Computed properties of Nb2MoO6 (P42/mnm)

The starting structure is that of WV2O6 (P4_2/mnm), with V replaced by Nb and W replaced by Mo.

Method
VASP relaxed the cell in r2SCAN, with PBE PAW potentials (O, Nb_sv, Mo_sv), a 520 eV cutoff, Gaussian smearing of 0.1 eV. A copy was also relaxed with the machine-learned potential PET-OMat-S.

Computing times, on virtual CPUs of a shared Intel Xeon server
Method | k-points | One run
r2SCAN (VASP) | 7×7×4 | not given
r2SCAN (GPAW) | 7×7×4 | 7.2 min on 8 CPUs
PET-OMat-S | n/a | under 1 s on 1 CPU
One run is the wall time to compute the 18-atom cell from scratch, at fixed geometry with those k-points, plus any analysis of its bands, orbitals and charges, which differs between methods.

A machine-learned potential finds that this structure, once disturbed, distorts and gains at least 10 meV per atom. The density of states is a broadened average over interpolated bands, and can be 20% or more from the value at the Fermi level itself.

Structure
The crystal is tetragonal (P42/mnm). Its primitive cell in extended XYZ format, in Å:
18
Lattice="0 4.9226 0 0 0 4.9226 8.5831 0 0" pbc="T T T"
O 0 1.481 1.481
O 4.292 0.98 3.943
O 4.292 3.943 0.98
O 0 3.441 3.441
O 5.701 3.521 3.521
O 5.701 1.402 1.402
O 2.882 3.521 3.521
O 1.41 1.06 3.863
O 1.41 3.863 1.06
O 7.173 3.863 1.06
O 7.173 1.06 3.863
O 2.882 1.402 1.402
Nb 1.551 2.461 2.461
Nb 2.74 0 0
Nb 5.843 0 0
Nb 7.032 2.461 2.461
Mo 0 0 0
Mo 4.292 2.461 2.461

Properties
Method | Formation energy (eV/atom) | Volume per atom (Å³) | Bulk modulus (GPa) | Density of states within 0.4 eV of E_F (states/eV per atom)
r2SCAN | −2.572 | 11.55 | n/a | 0.38
PET-OMat-S | n/a | 12.48 | 189 | n/a

It has no band gap in r2SCAN, and the states at the Fermi level are mainly Mo d and Nb d.

Stability
At 0 K, PET-OMat-S finds no imaginary vibration in a supercell of 72 atoms.